Relaxed structures: Sc2In2Al3N7

In Sc2In2Al3N7, every Al atom was replaced by Ga or Y. Each began in the structure of Sc2In2Al3N7, and the atoms and the lattice relaxed within its symmetry.

Sc2In2Al3N7 (R3m), relaxed in r2SCAN:
{"group": "R3m", "cell": {"a": 3.082, "c": 53.112}, "sites": [["Al", "3a", 0, 0, 0.1457], ["Al", "3a", 0, 0, 0.285], ["Al", "3a", 0, 0, 0.8558], ["In", "3a", 0, 0, 0.4311], ["In", "3a", 0, 0, 0.5704], ["N", "3a", 0, 0, 0.0715], ["N", "3a", 0, 0, 0.21], ["N", "3a", 0, 0, 0.3559], ["N", "3a", 0, 0, 0.5008], ["N", "3a", 0, 0, 0.6396], ["N", "3a", 0, 0, 0.7916], ["N", "3a", 0, 0, 0.9309], ["Sc", "3a", 0, 0, 0.714], ["Sc", "3a", 0, 0, 0.9976]]}

Sc2In2Al3N7 (R3m), relaxed in r2SCAN+D3(BJ)-ATM:
{"group": "R3m", "cell": {"a": 3.074, "c": 52.987}, "sites": [["Al", "3a", 0, 0, 0.1457], ["Al", "3a", 0, 0, 0.285], ["Al", "3a", 0, 0, 0.8558], ["In", "3a", 0, 0, 0.4312], ["In", "3a", 0, 0, 0.5704], ["N", "3a", 0, 0, 0.0715], ["N", "3a", 0, 0, 0.21], ["N", "3a", 0, 0, 0.3558], ["N", "3a", 0, 0, 0.5009], ["N", "3a", 0, 0, 0.6396], ["N", "3a", 0, 0, 0.7917], ["N", "3a", 0, 0, 0.9309], ["Sc", "3a", 0, 0, 0.714], ["Sc", "3a", 0, 0, 0.9976]]}

Sc2In2Ga3N7 (R3m), unstable to distortion according to a learned potential, relaxed in PBEsol:
{"group": "R3m", "cell": {"a": 3.131, "c": 53.441}, "sites": [["Ga", "3a", 0, 0, 0.1447], ["Ga", "3a", 0, 0, 0.2861], ["Ga", "3a", 0, 0, 0.8562], ["In", "3a", 0, 0, 0.4297], ["In", "3a", 0, 0, 0.5711], ["N", "3a", 0, 0, 0.0705], ["N", "3a", 0, 0, 0.2114], ["N", "3a", 0, 0, 0.3561], ["N", "3a", 0, 0, 0.5005], ["N", "3a", 0, 0, 0.6414], ["N", "3a", 0, 0, 0.7895], ["N", "3a", 0, 0, 0.9309], ["Sc", "3a", 0, 0, 0.7137], ["Sc", "3a", 0, 0, 0.9984]]}

Sc2In2Ga3N7 (R3m), unstable to distortion according to a learned potential, relaxed in r2SCAN+D3(BJ)-ATM:
{"group": "R3m", "cell": {"a": 3.13, "c": 53.464}, "sites": [["Ga", "3a", 0, 0, 0.1448], ["Ga", "3a", 0, 0, 0.2858], ["Ga", "3a", 0, 0, 0.8562], ["In", "3a", 0, 0, 0.43], ["In", "3a", 0, 0, 0.5709], ["N", "3a", 0, 0, 0.0708], ["N", "3a", 0, 0, 0.2114], ["N", "3a", 0, 0, 0.3561], ["N", "3a", 0, 0, 0.5006], ["N", "3a", 0, 0, 0.6411], ["N", "3a", 0, 0, 0.7897], ["N", "3a", 0, 0, 0.9306], ["Sc", "3a", 0, 0, 0.7138], ["Sc", "3a", 0, 0, 0.9982]]}

Sc2In2Y3N7 (R3m), relaxed in PBEsol:
{"group": "R3m", "cell": {"a": 3.34, "c": 55.995}, "sites": [["In", "3a", 0, 0, 0.4259], ["In", "3a", 0, 0, 0.5728], ["N", "3a", 0, 0, 0.0683], ["N", "3a", 0, 0, 0.2155], ["N", "3a", 0, 0, 0.3577], ["N", "3a", 0, 0, 0.4991], ["N", "3a", 0, 0, 0.646], ["N", "3a", 0, 0, 0.7828], ["N", "3a", 0, 0, 0.9298], ["Sc", "3a", 0, 0, 0.0021], ["Sc", "3a", 0, 0, 0.7138], ["Y", "3a", 0, 0, 0.1405], ["Y", "3a", 0, 0, 0.2875], ["Y", "3a", 0, 0, 0.8582]]}

Sc2In2Y3N7 (R3m), relaxed in r2SCAN+D3(BJ)-ATM:
{"group": "R3m", "cell": {"a": 3.348, "c": 56.303}, "sites": [["In", "3a", 0, 0, 0.4272], ["In", "3a", 0, 0, 0.5741], ["N", "3a", 0, 0, 0.0704], ["N", "3a", 0, 0, 0.2173], ["N", "3a", 0, 0, 0.354], ["N", "3a", 0, 0, 0.5008], ["N", "3a", 0, 0, 0.6423], ["N", "3a", 0, 0, 0.7844], ["N", "3a", 0, 0, 0.9315], ["Sc", "3a", 0, 0, 0.2862], ["Sc", "3a", 0, 0, 0.9979], ["Y", "3a", 0, 0, 0.1418], ["Y", "3a", 0, 0, 0.7125], ["Y", "3a", 0, 0, 0.8595]]}

Sc2In2Ga3N7 (R3m), held on the lattice of Sc2In2Al3N7, relaxed in r2SCAN:
{"group": "R3m", "cell": {"a": 3.082, "c": 53.112}, "sites": [["Ga", "3a", 0, 0, 0.1438], ["Ga", "3a", 0, 0, 0.7143], ["Ga", "3a", 0, 0, 0.8551], ["In", "3a", 0, 0, 0.4291], ["In", "3a", 0, 0, 0.5699], ["N", "3a", 0, 0, 0.0694], ["N", "3a", 0, 0, 0.2102], ["N", "3a", 0, 0, 0.359], ["N", "3a", 0, 0, 0.4994], ["N", "3a", 0, 0, 0.644], ["N", "3a", 0, 0, 0.7887], ["N", "3a", 0, 0, 0.9291], ["Sc", "3a", 0, 0, 0.0018], ["Sc", "3a", 0, 0, 0.2862]]}

Sc2In2Ga3N7 (R3m), held on the lattice of Sc2In2Al3N7, relaxed in PBEsol:
{"group": "R3m", "cell": {"a": 3.077, "c": 52.971}, "sites": [["Ga", "3a", 0, 0, 0.1438], ["Ga", "3a", 0, 0, 0.714], ["Ga", "3a", 0, 0, 0.8552], ["In", "3a", 0, 0, 0.429], ["In", "3a", 0, 0, 0.5702], ["N", "3a", 0, 0, 0.0691], ["N", "3a", 0, 0, 0.2103], ["N", "3a", 0, 0, 0.3587], ["N", "3a", 0, 0, 0.4995], ["N", "3a", 0, 0, 0.644], ["N", "3a", 0, 0, 0.7887], ["N", "3a", 0, 0, 0.9295], ["Sc", "3a", 0, 0, 0.0017], ["Sc", "3a", 0, 0, 0.2863]]}

Sc2In2Ga3N7 (R3m), held on the lattice of Sc2In2Al3N7, relaxed in r2SCAN+D3(BJ)-ATM:
{"group": "R3m", "cell": {"a": 3.074, "c": 52.987}, "sites": [["Ga", "3a", 0, 0, 0.1449], ["Ga", "3a", 0, 0, 0.2857], ["Ga", "3a", 0, 0, 0.8562], ["In", "3a", 0, 0, 0.4301], ["In", "3a", 0, 0, 0.5709], ["N", "3a", 0, 0, 0.0709], ["N", "3a", 0, 0, 0.2113], ["N", "3a", 0, 0, 0.356], ["N", "3a", 0, 0, 0.5006], ["N", "3a", 0, 0, 0.6409], ["N", "3a", 0, 0, 0.7898], ["N", "3a", 0, 0, 0.9306], ["Sc", "3a", 0, 0, 0.7138], ["Sc", "3a", 0, 0, 0.9982]]}
